Relaxed structures: WMoN

In WMoN, every Mo atom was replaced by Ti, V or Ru. Each began in the structure of WMoN, and the atoms and the lattice relaxed within its symmetry.

WMoN (C2/m), relaxed in r2SCAN:
{"group": "C2/m", "cell": {"a": 10.185, "b": 2.877, "c": 4.982, "beta": 99.46}, "sites": [["Mo", "4i", 0.137, 0.5, 0.8806], ["N", "2a", 0, 0, 0], ["N", "2d", 0, 0.5, 0.5], ["W", "4i", 0.1363, 0, 0.3776]]}

WMoN (C2/m), relaxed in PBEsol:
{"group": "C2/m", "cell": {"a": 10.069, "b": 2.87, "c": 4.979, "beta": 99.52}, "sites": [["Mo", "4i", 0.1363, 0.5, 0.88], ["N", "2a", 0, 0, 0], ["N", "2d", 0, 0.5, 0.5], ["W", "4i", 0.1358, 0, 0.3771]]}

WMoN (C2/m), relaxed in r2SCAN+SOC:
{"group": "C2/m", "cell": {"a": 10.191, "b": 2.877, "c": 4.98, "beta": 99.5}, "sites": [["Mo", "4i", 0.1371, 0.5, 0.8809], ["N", "2a", 0, 0, 0], ["N", "2d", 0, 0.5, 0.5], ["W", "4i", 0.1363, 0, 0.3779]]}

WTiN (C2/m), relaxed in PBEsol:
{"group": "C2/m", "cell": {"a": 9.855, "b": 2.871, "c": 5.114, "beta": 99.51}, "sites": [["N", "2a", 0, 0, 0], ["N", "2d", 0, 0.5, 0.5], ["Ti", "4i", 0.1192, 0.5, 0.868], ["W", "4i", 0.1372, 0, 0.3687]]}

WTiN (C2/m), relaxed in r2SCAN+SOC:
{"group": "C2/m", "cell": {"a": 9.981, "b": 2.869, "c": 5.122, "beta": 98.93}, "sites": [["N", "2a", 0, 0, 0], ["N", "2d", 0, 0.5, 0.5], ["Ti", "4i", 0.1199, 0.5, 0.8683], ["W", "4i", 0.1389, 0, 0.3676]]}

WVN (C2/m), relaxed in PBEsol:
{"group": "C2/m", "cell": {"a": 9.809, "b": 2.808, "c": 4.896, "beta": 98.19}, "sites": [["N", "2a", 0, 0, 0], ["N", "2d", 0, 0.5, 0.5], ["V", "4i", 0.1254, 0.5, 0.8722], ["W", "4i", 0.1369, 0, 0.3671]]}

WVN (C2/m), relaxed in r2SCAN+SOC:
{"group": "C2/m", "cell": {"a": 9.947, "b": 2.808, "c": 4.882, "beta": 97.57}, "sites": [["N", "2a", 0, 0, 0], ["N", "2d", 0, 0.5, 0.5], ["V", "4i", 0.1269, 0.5, 0.8713], ["W", "4i", 0.1376, 0, 0.3656]]}

WRuN (C2/m), relaxed in PBEsol:
{"group": "C2/m", "cell": {"a": 9.965, "b": 2.831, "c": 4.88, "beta": 98.93}, "sites": [["N", "2a", 0, 0, 0], ["N", "2d", 0, 0.5, 0.5], ["Ru", "4i", 0.1448, 0.5, 0.8847], ["W", "4i", 0.1377, 0, 0.3724]]}

WRuN (C2/m), relaxed in r2SCAN+SOC:
{"group": "C2/m", "cell": {"a": 10.022, "b": 2.838, "c": 4.904, "beta": 98.73}, "sites": [["N", "2a", 0, 0, 0], ["N", "2d", 0, 0.5, 0.5], ["Ru", "4i", 0.1443, 0.5, 0.8859], ["W", "4i", 0.1387, 0, 0.3718]]}

WTiN (C2/m), held on the lattice of WMoN, relaxed in r2SCAN:
{"group": "C2/m", "cell": {"a": 10.187, "b": 2.877, "c": 4.982, "beta": 99.47}, "sites": [["N", "2a", 0, 0, 0], ["N", "2d", 0, 0.5, 0.5], ["Ti", "4i", 0.1218, 0.5, 0.8766], ["W", "4i", 0.1385, 0, 0.3737]]}

WTiN (C2/m), held on the lattice of WMoN, relaxed in PBEsol:
{"group": "C2/m", "cell": {"a": 10.069, "b": 2.87, "c": 4.979, "beta": 99.52}, "sites": [["N", "2a", 0, 0, 0], ["N", "2d", 0, 0.5, 0.5], ["Ti", "4i", 0.121, 0.5, 0.8745], ["W", "4i", 0.1373, 0, 0.3732]]}

WTiN (C2/m), held on the lattice of WMoN, relaxed in r2SCAN+SOC:
{"group": "C2/m", "cell": {"a": 10.191, "b": 2.876, "c": 4.981, "beta": 99.5}, "sites": [["N", "2a", 0, 0, 0], ["N", "2d", 0, 0.5, 0.5], ["Ti", "4i", 0.1217, 0.5, 0.8765], ["W", "4i", 0.1385, 0, 0.3738]]}
